Relaxed structures: Cs4ZnAs2

Films of Cs4ZnAs2 with (11-20) faces were cut to different thicknesses. Each has the bulk's composition, and bare surfaces. Indices refer to the conventional cell of the ordered crystal (R-3m). The in-plane lattice was held at the bulk's, and all atoms relaxed.

Cs4ZnAs2 (R-3m), relaxed in PBEsol:
{"group": "R-3m", "cell": {"a": 6.158, "c": 27.921}, "sites": [["As", "6c", 0, 0, 0.082], ["Cs", "6c", 0, 0, 0.2086], ["Cs", "6c", 0, 0, 0.3758], ["Zn", "3a", 0, 0, 0]]}

The (11-20) surface of Cs4ZnAs2 (R-3m), 6.2 Å film, relaxed in HSE06:
14
Lattice="10.1483 -0.0231 0 -3.9002 10.2096 0 0 0 16.0793" pbc="T T F"
Cs 8.056 2.258 5.934
Cs -1.808 7.928 5.934
Cs 2.834 3.071 6.5
Cs 3.414 7.115 6.5
As 5.92 4.859 7.534
As 0.328 5.328 7.534
Zn -1.95 5.105 7.843
Zn 0 0 8.237
As 2.278 0.223 8.546
As 3.97 9.963 8.546
Cs 5.364 2.01 9.58
Cs 0.884 8.176 9.58
Cs 0.143 2.823 10.145
Cs 6.106 7.363 10.145

The (11-20) surface of Cs4ZnAs2 (R-3m), 6.2 Å film, relaxed in PBEsol:
14
Lattice="9.963 -0.0001 0 -3.8064 9.9641 0 0 0 16.0793" pbc="T T F"
Cs 7.958 2.253 5.953
Cs -1.802 7.711 5.953
Cs 2.821 2.992 6.51
Cs 3.335 6.972 6.51
As 5.803 4.777 7.544
As 0.354 5.187 7.544
Zn -1.903 4.982 7.893
Zn 0 0 8.186
As 2.257 0.205 8.536
As 3.899 9.759 8.536
Cs 5.239 1.99 9.57
Cs 0.918 7.974 9.57
Cs 0.101 2.729 10.127
Cs 6.055 7.235 10.127

The (11-20) surface of Cs4ZnAs2 (R-3m), 6.2 Å film, relaxed in r2SCAN:
14
Lattice="10.1011 -0.0194 0 -3.8784 10.1527 0 0 0 16.0793" pbc="T T F"
Cs 8.109 2.264 5.923
Cs -1.886 7.869 5.923
Cs 2.85 3.051 6.5
Cs 3.372 7.082 6.5
As 5.904 4.845 7.519
As 0.319 5.288 7.519
Zn -1.939 5.076 7.846
Zn 0 0 8.234
As 2.258 0.212 8.56
As 3.965 9.922 8.56
Cs 5.312 2.006 9.579
Cs 0.911 8.128 9.579
Cs 0.053 2.792 10.156
Cs 6.17 7.341 10.156

The (11-20) surface of Cs4ZnAs2 (R-3m), 9.2 Å film, relaxed in HSE06:
21
Lattice="10.1483 -0.0231 0 -3.9002 10.2096 0 0 0 19.1586" pbc="T T F"
Cs 8.011 1.475 6.324
Cs -1.763 8.712 6.324
Zn -1.95 5.105 6.447
Cs 2.674 3.113 6.496
Cs 3.574 7.073 6.496
As 6.002 4.352 6.643
As 0.246 5.834 6.643
Zn 0 0 9.579
As 2.218 0.643 9.579
Cs 5.445 2.181 9.579
Cs -0.342 3.705 9.579
Cs 6.59 6.481 9.579
Cs 0.803 8.006 9.579
As 4.03 9.544 9.579
As 6.002 4.352 12.516
As 0.246 5.834 12.516
Cs 2.674 3.113 12.662
Zn -1.95 5.105 12.711
Cs 3.574 7.073 12.662
Cs 8.011 1.475 12.835
Cs -1.763 8.712 12.835

The (11-20) surface of Cs4ZnAs2 (R-3m), 9.2 Å film, relaxed in PBEsol:
21
Lattice="9.963 -0.0001 0 -3.8064 9.9641 0 0 0 19.1586" pbc="T T F"
Cs 7.935 1.456 6.394
Cs -1.779 8.508 6.394
Zn -1.903 4.982 6.528
Cs 2.631 3.03 6.593
Cs 3.525 6.934 6.593
As 5.887 4.251 6.714
As 0.27 5.713 6.714
Zn 0 0 9.579
As 2.191 0.659 9.579
Cs 5.367 2.124 9.579
Cs -0.376 3.604 9.579
Cs 6.533 6.36 9.579
Cs 0.79 7.84 9.579
As 3.966 9.305 9.579
As 5.887 4.251 12.445
As 0.27 5.713 12.445
Cs 2.631 3.03 12.565
Zn -1.903 4.982 12.63
Cs 3.525 6.934 12.565
Cs 7.935 1.456 12.764
Cs -1.779 8.508 12.764

The (11-20) surface of Cs4ZnAs2 (R-3m), 9.2 Å film, relaxed in r2SCAN:
21
Lattice="10.1011 -0.0194 0 -3.8784 10.1527 0 0 0 19.1586" pbc="T T F"
Cs 8.073 1.492 6.329
Cs -1.85 8.642 6.329
Cs 2.67 3.081 6.541
Zn -1.939 5.076 6.478
Cs 3.552 7.052 6.541
As 5.985 4.339 6.663
As 0.237 5.794 6.663
Zn 0 0 9.579
As 2.194 0.646 9.579
Cs 5.432 2.158 9.579
Cs -0.419 3.651 9.579
Cs 6.641 6.483 9.579
Cs 0.791 7.975 9.579
As 4.028 9.487 9.579
As 5.985 4.339 12.495
As 0.237 5.794 12.495
Cs 2.67 3.081 12.618
Cs 3.552 7.052 12.618
Zn -1.939 5.076 12.68
Cs 8.073 1.492 12.83
Cs -1.85 8.642 12.83

The (11-20) surface of Cs4ZnAs2 (R-3m), 12.3 Å film, relaxed in HSE06:
28
Lattice="10.1483 -0.0231 0 -3.9002 10.2096 0 0 0 22.2379" pbc="T T F"
Cs 8.03 1.518 6.201
Cs -1.781 8.669 6.201
Cs 2.68 3.117 6.413
Cs 3.568 7.07 6.413
Zn -1.95 5.105 6.636
As 6.002 4.349 6.779
As 0.246 5.838 6.779
Zn 0 0 9.198
As 2.2 0.706 9.249
As 4.048 9.481 9.249
Cs 5.488 2.129 9.65
Cs -0.185 3.774 9.703
Cs 6.433 6.413 9.703
Cs 0.76 8.057 9.65
Cs 8.383 1.308 12.535
Cs -2.135 8.879 12.535
Cs 2.71 2.952 12.588
Cs 3.538 7.234 12.588
As 5.998 4.376 12.989
Zn -1.95 5.105 13.04
As 0.25 5.81 12.989
As 2.196 0.733 15.459
As 4.052 9.453 15.459
Zn 0 0 15.602
Cs 5.518 1.965 15.825
Cs 0.73 8.222 15.825
Cs 0.169 3.564 16.037
Cs 6.079 6.622 16.037

The (11-20) surface of Cs4ZnAs2 (R-3m), 12.3 Å film, relaxed in PBEsol:
28
Lattice="9.963 -0.0001 0 -3.8064 9.9641 0 0 0 22.2379" pbc="T T F"
Cs 7.951 1.505 6.313
Cs -1.795 8.459 6.313
Cs 2.644 3.036 6.516
Cs 3.512 6.928 6.516
Zn -1.903 4.982 6.748
As 5.883 4.252 6.87
As 0.273 5.712 6.87
Zn 0 0 9.254
As 2.178 0.707 9.31
As 3.979 9.257 9.31
Cs 5.403 2.097 9.711
Cs -0.213 3.674 9.736
Cs 6.369 6.29 9.736
Cs 0.754 7.867 9.711
Cs 8.272 1.308 12.501
Cs 2.657 2.885 12.527
Cs 3.5 7.079 12.527
Cs -2.116 8.656 12.501
As 5.882 4.275 12.927
As 0.275 5.689 12.927
Zn -1.903 4.982 12.984
As 2.176 0.73 15.368
As 3.98 9.234 15.368
Zn 0 0 15.49
Cs 5.416 1.946 15.722
Cs 0.741 8.018 15.722
Cs 0.109 3.477 15.925
Cs 6.048 6.487 15.925

The (11-20) surface of Cs4ZnAs2 (R-3m), 12.3 Å film, relaxed in r2SCAN:
28
Lattice="10.1011 -0.0194 0 -3.8784 10.1527 0 0 0 22.2379" pbc="T T F"
Cs 8.105 1.538 6.226
Cs -1.882 8.595 6.226
Cs 2.684 3.088 6.434
Cs 3.539 7.045 6.434
Zn -1.939 5.076 6.669
As 5.985 4.333 6.795
As 0.238 5.8 6.795
Zn 0 0 9.221
As 2.176 0.709 9.273
As 4.047 9.424 9.273
Cs 5.473 2.118 9.68
Cs -0.251 3.734 9.712
Cs 6.474 6.399 9.712
Cs 0.749 8.015 9.68
Cs 8.413 1.323 12.526
Cs -2.19 8.81 12.526
Cs 2.688 2.939 12.558
Cs 3.534 7.194 12.558
As 5.986 4.348 12.965
Zn -1.939 5.076 13.017
As 0.237 5.786 12.965
As 2.177 0.724 15.443
As 4.046 9.409 15.443
Zn 0 0 15.568
Cs 5.478 1.969 15.804
Cs 0.744 8.165 15.804
Cs 0.057 3.518 16.012
Cs 6.165 6.615 16.012

The (11-20) surface of Cs4ZnAs2 (R-3m), 15.4 Å film, relaxed in HSE06:
35
Lattice="10.1483 -0.0231 0 -3.9002 10.2096 0 0 0 25.3172" pbc="T T F"
Cs 8.019 1.485 6.208
Cs -1.77 8.701 6.208
Cs 2.68 3.117 6.396
Cs 3.568 7.07 6.396
Zn -1.95 5.105 6.479
As 6.005 4.342 6.651
As 0.243 5.845 6.651
Zn 0 0 9.305
As 2.196 0.717 9.345
As 4.052 9.469 9.345
Cs 5.483 2.153 9.574
Cs -0.247 3.739 9.571
Cs 6.495 6.448 9.571
Cs 0.765 8.033 9.574
Cs 8.263 1.186 12.659
Cs 2.654 2.982 12.659
As 6.03 4.279 12.659
Zn -1.95 5.105 12.659
As 0.218 5.907 12.659
Cs 3.594 7.204 12.659
Cs -2.014 9 12.659
Cs 5.483 2.153 15.743
Cs -0.247 3.739 15.746
Cs 6.495 6.448 15.746
Cs 0.765 8.033 15.743
Zn 0 0 16.012
As 2.196 0.717 15.972
As 4.052 9.469 15.972
As 6.005 4.342 18.666
As 0.243 5.845 18.666
Zn -1.95 5.105 18.838
Cs 2.68 3.117 18.921
Cs 3.568 7.07 18.921
Cs 8.019 1.485 19.109
Cs -1.77 8.701 19.109

The (11-20) surface of Cs4ZnAs2 (R-3m), 15.4 Å film, relaxed in PBEsol:
35
Lattice="9.963 -0.0001 0 -3.8064 9.9641 0 0 0 25.3172" pbc="T T F"
Cs 7.941 1.47 6.357
Cs -1.784 8.494 6.357
Cs 2.638 3.035 6.547
Cs 3.518 6.929 6.547
Zn -1.903 4.982 6.633
As 5.888 4.244 6.788
As 0.269 5.72 6.788
Zn 0 0 9.392
As 2.172 0.72 9.436
As 3.984 9.244 9.436
Cs -0.278 3.636 9.649
Cs 6.435 6.328 9.649
Cs 5.395 2.109 9.657
Cs 0.762 7.855 9.657
Cs 8.169 1.196 12.659
Cs 2.606 2.902 12.659
As 5.911 4.19 12.659
Zn -1.903 4.982 12.659
As 0.246 5.774 12.659
Cs 3.55 7.062 12.659
Cs -2.012 8.768 12.659
Cs 5.395 2.109 15.66
Cs -0.278 3.636 15.669
Cs 6.435 6.328 15.669
Cs 0.762 7.855 15.66
Zn 0 0 15.925
As 2.172 0.72 15.882
As 3.984 9.244 15.882
As 5.888 4.244 18.529
As 0.269 5.72 18.529
Zn -1.903 4.982 18.684
Cs 2.638 3.035 18.77
Cs 3.518 6.929 18.77
Cs 7.941 1.47 18.96
Cs -1.784 8.494 18.96

The (11-20) surface of Cs4ZnAs2 (R-3m), 15.4 Å film, relaxed in r2SCAN:
35
Lattice="10.1011 -0.0194 0 -3.8784 10.1527 0 0 0 25.3172" pbc="T T F"
Cs 8.087 1.508 6.235
Cs -1.864 8.625 6.235
Cs 2.679 3.087 6.435
Cs 3.544 7.046 6.435
Zn -1.939 5.076 6.526
As 5.987 4.332 6.682
As 0.236 5.801 6.682
Zn 0 0 9.328
As 2.173 0.714 9.369
As 4.049 9.419 9.369
Cs 5.461 2.138 9.593
Cs -0.323 3.686 9.594
Cs 6.545 6.447 9.594
Cs 0.762 7.995 9.593
Cs 8.3 1.206 12.659
Cs 2.638 2.956 12.659
As 6.015 4.261 12.659
Zn -1.939 5.076 12.659
As 0.208 5.872 12.659
Cs 3.584 7.177 12.659
Cs -2.078 8.928 12.659
Cs 5.461 2.138 15.724
Cs -0.323 3.686 15.723
Cs 6.545 6.447 15.723
Cs 0.762 7.995 15.724
As 2.173 0.714 15.948
As 4.049 9.419 15.948
Zn 0 0 15.989
As 5.987 4.332 18.635
As 0.236 5.801 18.635
Zn -1.939 5.076 18.792
Cs 2.679 3.087 18.882
Cs 3.544 7.046 18.882
Cs 8.087 1.508 19.082
Cs -1.864 8.625 19.082
